Relaxed structures: TaAs

Films of TaAs with (100) faces were cut to different thicknesses. Each has the bulk's composition, and bare surfaces. The in-plane lattice was held at the bulk's, and all atoms relaxed.

The (100) surface of TaAs (I41md), 3.5 Å film, relaxed in r2SCAN (VASP):
8
Lattice="3.4432 0 0 0 11.7414 0 0 0 14.7299" pbc="T T F"
As 0 4.152 4.926
Ta 1.722 3.074 6.556
As 0 1.177 7.058
Ta 0 5.278 7.128
Ta 1.722 11.149 7.602
As 1.722 7.047 7.672
Ta 0 8.945 8.174
As 1.722 10.023 9.804

The (100) surface of TaAs (I41md), 5.2 Å film, relaxed in r2SCAN (VASP):
12
Lattice="3.4432 0 0 0 11.7414 0 0 0 16.4597" pbc="T T F"
As 1.722 6.979 6.35
Ta 0 9.005 6.458
Ta 1.722 11.293 6.54
As 0 4.057 6.551
As 0 0.848 8.23
Ta 1.722 3.055 8.23
Ta 0 6.026 8.23
As 1.722 9.542 8.23
As 0 4.057 9.909
Ta 1.722 11.293 9.92
Ta 0 9.005 10.002
As 1.722 6.979 10.11

The (100) surface of TaAs (I41md), 6.9 Å film, relaxed in r2SCAN (VASP):
16
Lattice="3.4432 0 0 0 11.7414 0 0 0 18.1896" pbc="T T F"
As 0 4.049 6.309
As 1.722 7.072 6.384
Ta 1.722 11.266 6.683
Ta 0 8.994 6.765
Ta 1.722 2.925 7.944
Ta 0 5.941 8.05
As 0 0.87 8.141
As 1.722 9.729 8.587
As 0 3.858 9.603
As 1.722 6.741 10.049
Ta 1.722 0.07 10.14
Ta 0 8.795 10.246
Ta 1.722 3.124 11.424
Ta 0 5.395 11.507
As 0 1.201 11.806
As 1.722 9.919 11.881
